Orthorhombic Ta2GeSi3 from first principles

This crystal was modelled from W2GeSi3 (Amm2; itself made from WSi2 by substitution) by replacing W by Ta.

Method
VASP relaxed the cell in PBEsol, with PBE PAW potentials (Si, Ge_d, Ta_pv), a 500 eV cutoff, Gaussian smearing of 0.1 eV. A copy was also relaxed with the machine-learned potential SevenNet-0, LAK (VASP) and PW91 (Quantum ESPRESSO).

Computing times, on virtual CPUs of a shared server
Method | k-points | One run
PBEsol (VASP) | 8×9×9 | not given
PW91 (Quantum ESPRESSO) | 8×9×9 | 2.3 min on 4 CPUs
LAK (VASP) | 8×9×9 | not given
SevenNet-0 | n/a | under 1 s on 1 CPU
One run is the wall time to compute the 6-atom cell from scratch, at fixed geometry with those k-points, plus any analysis of its bands, orbitals and charges, which differs between methods.

The density of states is a broadened average over interpolated bands, and can be 20% or more from the value at the Fermi level itself.

Properties
Property | Method and value
Formation energy (eV/atom) | PBEsol gives −0.432, SevenNet-0 gives −0.265, LAK gives −0.205, PW91 gives −0.289
Volume per atom (Å³) | PBEsol gives 14.79, SevenNet-0 gives 15.53, LAK gives 15.18, PW91 gives 15.23
Bulk modulus (GPa) | SevenNet-0 gives 164
Density of states at E_F (states/eV per atom) | PBEsol gives 0.28, LAK gives 0.25, PW91 gives 0.29
Highest phonon at Γ (cm⁻¹) | SevenNet-0 gives 251

It has no band gap in PBEsol, and the states at the Fermi level are mainly Ta d. Local-orbital BLYP in the program SIESTA disagrees on the formation energy, giving 0.002 eV/atom.

Stability
At 0 K, local-orbital BLYP in the program SIESTA finds no imaginary vibration at the zone centre.

Structure
The crystal is orthorhombic, Amm2 (No. 38), with a = 4.646 Å, b = 4.646 Å, c = 8.220 Å. Its sites are Si 2a (0, 0, 0.668), 2b (1/2, 0, 0.165), 2b (1/2, 0, 0.833); Ge 2a (0, 0, 0.332); Ta 2a (0, 0, 0.000), 2b (1/2, 0, 0.502).